Relaxed structures: In3Ga3S2Se4

Sheets with different numbers of layers were taken from layered In3Ga3S2Se4, stacked as in the bulk. Each sheet stands free in vacuum, and its atoms and in-plane lattice relaxed.

A sheet of In3Ga3S2Se4 (Cm), 1 layer, relaxed in PBE+D3(BJ) (VASP):
12
Lattice="10.1332 -0.0024 0 -0.7256 3.7678 0 0 0 18.1415" pbc="T T F"
Se 2.198 0.423 6.475
Se 8.661 1.668 6.481
S 5.064 2.929 6.642
In 0.008 0.002 7.867
In 6.478 1.248 7.866
In 2.918 2.516 7.881
Ga 0.003 0.001 10.497
Ga 6.462 1.244 10.492
Ga 2.943 2.52 10.504
S 5.065 2.929 11.506
Se 8.656 1.667 11.649
Se 2.2 0.424 11.66

A sheet of In3Ga3S2Se4 (Cm), 2 layers, relaxed in PBE+D3(BJ) (VASP):
24
Lattice="10.1424 -0.0019 0 -0.7261 3.7703 0 0 0 26.2014" pbc="T T F"
Se 2.204 0.424 6.458
Se 8.66 1.668 6.471
S 5.072 2.932 6.633
In 0.011 0.002 7.844
In 6.479 1.248 7.863
In 2.923 2.518 7.866
Ga 0.008 0.002 10.469
Ga 6.457 1.243 10.49
Ga 2.95 2.523 10.488
S 5.064 2.93 11.506
Se 2.204 0.424 11.629
Se 8.667 1.669 11.611
Se 0.706 2.091 14.572
Se 7.18 3.338 14.57
S 4.304 0.829 14.701
In 4.987 2.915 15.928
In 2.167 0.417 15.959
In 8.656 1.667 15.956
Ga 2.187 0.421 18.58
Ga 8.655 1.667 18.58
Ga 4.975 2.913 18.558
S 4.31 0.83 19.577
Se 0.716 2.093 19.732
Se 7.167 3.335 19.721
